Relaxed structures: BiVO4

In BiVO4, one Bi atom in 4 was replaced by Si, Sn or Pb. All runs used one cell of 24 atoms, in which the atoms and the lattice relaxed.

BiVO4 (C2/c), relaxed in r2SCAN (VASP):
{"group": "C2/c", "cell": {"a": 7.254, "b": 11.619, "c": 5.13, "beta": 134.99}, "sites": [["Bi", "4e", 0, 0.375, 0.75], ["O", "8f", 0.1395, 0.204, 0.1403], ["O", "8f", 0.2492, 0.046, 0.6387], ["V", "4e", 0, 0.125, 0.25]]}

BiVO4 (C2/c), relaxed in PBEsol (VASP):
{"group": "C2/c", "cell": {"a": 7.228, "b": 11.569, "c": 5.111, "beta": 134.99}, "sites": [["Bi", "4e", 0, 0.125, 0.75], ["O", "8f", 0.1401, 0.2956, 0.1403], ["O", "8f", 0.2497, 0.4544, 0.6398], ["V", "4e", 0, 0.375, 0.25]]}

Si substituting for Bi in BiVO4 (C2/c), 1 in 4, spin-polarized, relaxed in r2SCAN (VASP):
24
Lattice="0.0794 -5.6899 3.4991 0.0794 5.6899 3.4991 -7.0819 0 -0.1305" pbc="T T T"
Bi -4.639 -1.154 1.126
O -5.88 0.827 1.123
O -2.891 0.566 1.274
O -0.696 -0.832 1.808
O -4.761 -3.462 2.318
O -0.862 2.25 2.41
Si -6.137 1.891 2.51
Bi -2.596 -4.213 2.575
V -2.596 1.652 2.575
O -4.331 2.25 2.74
O -0.431 -3.462 2.833
O -4.496 -0.832 3.343
O -6.324 3.274 3.719
O -2.301 0.566 3.877
O -6.395 0.827 3.897
V -0.847 3.991 3.929
Bi -0.553 -1.154 4.025
O -2.414 3.222 4.226
O -2.699 -2.468 4.424
V -4.266 -1.699 4.721
O -5.871 -2.416 4.8
O -4.306 -0.412 5.947
V -6.058 1.199 6.009
O -0.728 -0.412 6.202

Si substituting for Bi in BiVO4 (C2/c), 1 in 4, spin-polarized, relaxed in PBEsol (VASP):
24
Lattice="0.0712 -5.6721 3.4696 0.0712 5.6721 3.4696 -7.0747 0 -0.113" pbc="T T T"
Bi -4.605 -1.157 1.122
O -5.9 0.818 1.079
O -2.911 0.554 1.255
O -0.719 -0.822 1.795
O -4.795 -3.449 2.309
O -0.851 2.247 2.403
Si -6.137 1.9 2.503
Bi -2.6 -4.233 2.56
V -2.6 1.663 2.56
O -4.348 2.247 2.717
O -0.405 -3.449 2.811
O -4.48 -0.822 3.324
O -6.324 3.276 3.715
O -2.288 0.554 3.865
O -6.374 0.818 3.927
V -0.865 3.973 3.891
Bi -0.594 -1.157 3.997
O -2.437 3.199 4.184
O -2.691 -2.473 4.405
V -4.263 -1.699 4.699
O -5.878 -2.396 4.761
O -4.299 -0.388 5.904
V -6.066 1.188 5.973
O -0.758 -0.388 6.154

Sn substituting for Bi in BiVO4 (C2/c), 1 in 4, spin-polarized, relaxed in r2SCAN (VASP):
24
Lattice="0.0144 -5.7575 3.5942 0.0144 5.7575 3.5942 -7.1961 0 0.0022" pbc="T T T"
O -5.923 0.592 0.596
Bi -4.537 -1.417 0.936
O -3.056 0.504 1.307
O -0.473 -0.557 2.277
O -1.195 2.286 2.313
O -4.89 -3.38 2.352
Bi -2.688 -4.318 2.696
V -2.688 1.445 2.696
Sn -6.286 1.553 2.698
O -0.486 -3.38 3.041
O -4.902 -0.557 3.116
O -4.181 2.286 3.08
O -6.654 3.365 4.047
O -2.319 0.504 4.086
O -3.064 -2.373 4.163
V -4.489 -1.458 4.517
Bi -0.839 -1.417 4.457
V -0.872 4.299 4.47
O -6.648 0.592 4.799
O -2.297 3.385 4.824
O -5.903 -2.393 4.942
O -4.134 -0.497 5.912
V -6.271 1.432 6.292
O -1.213 -0.497 6.669

Sn substituting for Bi in BiVO4 (C2/c), 1 in 4, spin-polarized, relaxed in PBEsol (VASP):
24
Lattice="0.0096 -5.7134 3.5863 0.0096 5.7134 3.5863 -7.1759 0 0.0118" pbc="T T T"
O -5.904 0.576 0.606
Bi -4.517 -1.422 0.917
O -3.046 0.492 1.3
O -0.462 -0.52 2.293
O -1.199 2.279 2.31
O -4.88 -3.35 2.353
Bi -2.684 -4.286 2.694
V -2.684 1.431 2.694
Sn -6.272 1.457 2.7
O -0.488 -3.35 3.036
O -4.905 -0.52 3.096
O -4.168 2.279 3.079
O -3.071 -2.351 4.15
O -2.322 0.492 4.089
O -6.643 3.343 4.059
V -4.493 -1.432 4.502
Bi -0.851 -1.422 4.472
V -0.865 4.281 4.473
O -6.639 0.576 4.794
O -2.287 3.363 4.825
O -5.891 -2.371 4.928
O -4.135 -0.48 5.907
V -6.262 1.417 6.286
O -1.213 -0.48 6.654

Pb substituting for Bi in BiVO4 (C2/c), 1 in 4, relaxed in r2SCAN (VASP):
24
Lattice="0.0068 -5.8117 3.6268 0.0068 5.8117 3.6268 -7.2527 0 0.0176" pbc="T T T"
O -5.951 0.507 0.499
Bi -4.537 -1.452 0.919
V -0.913 -1.452 0.911
O -3.116 0.539 1.31
O -4.927 -3.445 2.334
O -0.536 -0.539 2.328
O -1.324 2.396 2.328
V -6.341 -4.36 2.736
Pb -6.341 1.455 2.736
V -2.715 1.452 2.727
O -0.502 -3.445 3.119
O -4.894 -0.539 3.125
O -4.105 2.396 3.125
O -3.109 -2.373 4.138
O -2.313 0.539 4.143
O -6.736 3.455 4.177
V -4.517 -1.452 4.542
Bi -0.892 -1.452 4.534
O -5.939 -2.357 4.921
O -2.314 3.439 4.942
O -6.731 0.507 4.972
O -4.113 -0.54 5.956
Bi -2.708 1.45 6.354
O -1.302 -0.54 6.751

Pb substituting for Bi in BiVO4 (C2/c), 1 in 4, relaxed in PBEsol (VASP):
24
Lattice="0.0063 -5.7841 3.6138 0.0063 5.7841 3.6138 -7.2286 0 0.0185" pbc="T T T"
O -5.933 0.499 0.499
Bi -4.519 -1.444 0.916
V -0.91 -1.446 0.908
O -3.108 0.532 1.3
O -4.904 -3.424 2.326
O -0.537 -0.529 2.323
O -1.319 2.39 2.321
V -6.32 -4.337 2.727
Pb -6.32 1.448 2.727
V -2.706 1.444 2.717
O -0.507 -3.424 3.108
O -4.875 -0.529 3.112
O -4.093 2.39 3.114
O -3.093 -2.366 4.122
O -2.304 0.532 4.135
O -6.711 3.433 4.165
V -4.502 -1.446 4.527
Bi -0.893 -1.444 4.519
O -5.924 -2.351 4.902
O -2.312 3.418 4.927
O -6.708 0.499 4.954
O -4.098 -0.536 5.941
Bi -2.7 1.445 6.331
O -1.301 -0.536 6.721
